Relaxed structures: Nb4AlB

One point defect at a time was put into Nb4AlB: B-on-Al antisite; Nb vacancy; N interstitial. The perfect cell has 24 atoms. Its lattice was held, and the atoms relaxed.

A neutral B-on-Al antisite in Nb4AlB (P4/mcc), 24-atom cell, relaxed in r2SCAN:
{"group": "I422", "cell": {"a": 8.567, "c": 10.169}, "sites": [["Al", "2b", 0, 0, 0.5], ["Al", "4e", 0, 0, 0.2423], ["B", "2a", 0, 0, 0], ["B", "4c", 0, 0.5, 0], ["B", "4d", 0, 0.5, 0.25], ["Nb", "16k", 0.0875, 0.2671, 0.1206], ["Nb", "16k", 0.0883, 0.2729, 0.6264]]}

A neutral B-on-Al antisite in Nb4AlB (P4/mcc), 24-atom cell, relaxed in PBEsol:
{"group": "I422", "cell": {"a": 8.5, "c": 10.116}, "sites": [["Al", "2b", 0, 0, 0.5], ["Al", "4e", 0, 0, 0.2421], ["B", "2a", 0, 0, 0], ["B", "4c", 0, 0.5, 0], ["B", "4d", 0, 0.5, 0.25], ["Nb", "16k", 0.0876, 0.2672, 0.1206], ["Nb", "16k", 0.0886, 0.2732, 0.6264]]}

A neutral Nb vacancy in Nb4AlB (P4/mcc), 24-atom cell, relaxed in r2SCAN:
23
Lattice="6.0576 0 5.0847 0 6.0576 5.0847 -6.0576 0 5.0847" pbc="T T T"
Al 0.043 0.107 1.267
Nb 3.852 0.996 5.085
Nb -2.211 1.102 5.085
Nb 1.075 2.159 5.085
Nb -1.073 3.94 5.085
B 3.073 2.992 6.091
B -3.052 3.059 6.086
Nb -3.839 1.182 7.607
Nb 2.219 1.182 7.647
Nb -1.179 2.225 7.569
Nb 1.124 3.839 7.561
Nb -2.244 4.897 7.646
Nb 3.813 4.897 7.608
Nb 4.879 2.225 7.685
Nb -4.934 3.839 7.693
Al 0.043 0.107 8.902
Al -0.04 6.02 8.88
B -2.985 2.992 9.163
B 3.005 3.059 9.168
Nb -0.941 3.692 10.169
Nb -3.843 4.924 10.169
Nb 2.137 5.027 10.169
Al -0.04 6.02 11.459

A neutral Nb vacancy in Nb4AlB (P4/mcc), 24-atom cell, relaxed in PBEsol:
23
Lattice="6.0104 0 5.0582 0 6.0104 5.0582 -6.0104 0 5.0582" pbc="T T T"
Al 0.049 0.118 1.257
Nb 3.814 0.986 5.058
Nb -2.2 1.09 5.058
Nb 1.062 2.152 5.058
Nb -1.07 3.911 5.058
B -3.036 3.032 6.058
B 3.048 2.969 6.073
Nb -1.17 2.214 7.527
Nb 1.119 3.803 7.525
Nb -3.799 1.17 7.575
Nb 2.211 1.17 7.6
Nb 4.84 2.214 7.647
Nb -4.892 3.803 7.65
Nb -2.231 4.855 7.603
Nb 3.779 4.855 7.571
Al -0.041 5.972 8.832
Al 0.049 0.118 8.859
B -2.962 2.969 9.102
B 2.974 3.032 9.117
Nb -0.927 3.648 10.116
Nb -3.804 4.89 10.116
Nb 2.121 4.988 10.116
Al -0.041 5.972 11.401

A neutral N interstitial in Nb4AlB (P4/mcc), 24-atom cell, relaxed in r2SCAN:
25
Lattice="6.0576 0 5.0847 0 6.0576 5.0847 -6.0576 0 5.0847" pbc="T T T"
Nb 3.841 1.123 4.989
Nb 1.112 2.215 5.059
Nb -1.15 3.841 5.131
Nb -2.217 1.123 5.238
B 3.032 2.95 6.273
Al 0.011 0.01 6.395
Al -0.011 6.032 6.371
B -3.063 3.092 6.622
N -1.71 0.602 7.656
Nb -3.871 1.082 7.656
Nb 2.151 1.157 7.656
Nb 4.884 2.096 7.656
Nb -0.993 2.446 7.656
Nb -5.056 3.869 7.656
Nb 1.233 3.894 7.656
Nb 3.858 4.73 7.656
Nb -2.255 5.081 7.656
B -3.063 3.092 8.689
Al 0.011 0.01 8.917
Al -0.011 6.032 8.941
B 3.032 2.95 9.038
Nb -1.15 3.841 10.181
Nb -3.852 4.92 10.157
Nb 2.205 4.92 10.24
Nb 1.112 2.215 10.253

A neutral N interstitial in Nb4AlB (P4/mcc), 24-atom cell, relaxed in PBEsol:
25
Lattice="6.0104 0 5.0582 0 6.0104 5.0582 -6.0104 0 5.0582" pbc="T T T"
Nb 3.809 1.112 4.949
Nb 1.101 2.201 5.032
Nb -1.137 3.809 5.106
Nb -2.202 1.112 5.225
B 3.009 2.924 6.233
Al -0.014 5.986 6.338
Al 0.015 0.01 6.361
B -3.039 3.068 6.574
N -1.712 0.601 7.616
Nb -3.842 1.074 7.616
Nb 2.142 1.153 7.616
Nb 4.845 2.083 7.616
Nb -0.98 2.435 7.616
Nb -5.019 3.832 7.616
Nb 1.229 3.862 7.616
Nb 3.825 4.686 7.616
Nb -2.244 5.046 7.616
B -3.039 3.068 8.657
Al 0.015 0.01 8.87
Al -0.014 5.986 8.894
B 3.009 2.924 8.998
Nb -1.137 3.809 10.126
Nb -3.82 4.881 10.105
Nb 1.101 2.201 10.2
Nb 2.19 4.881 10.185
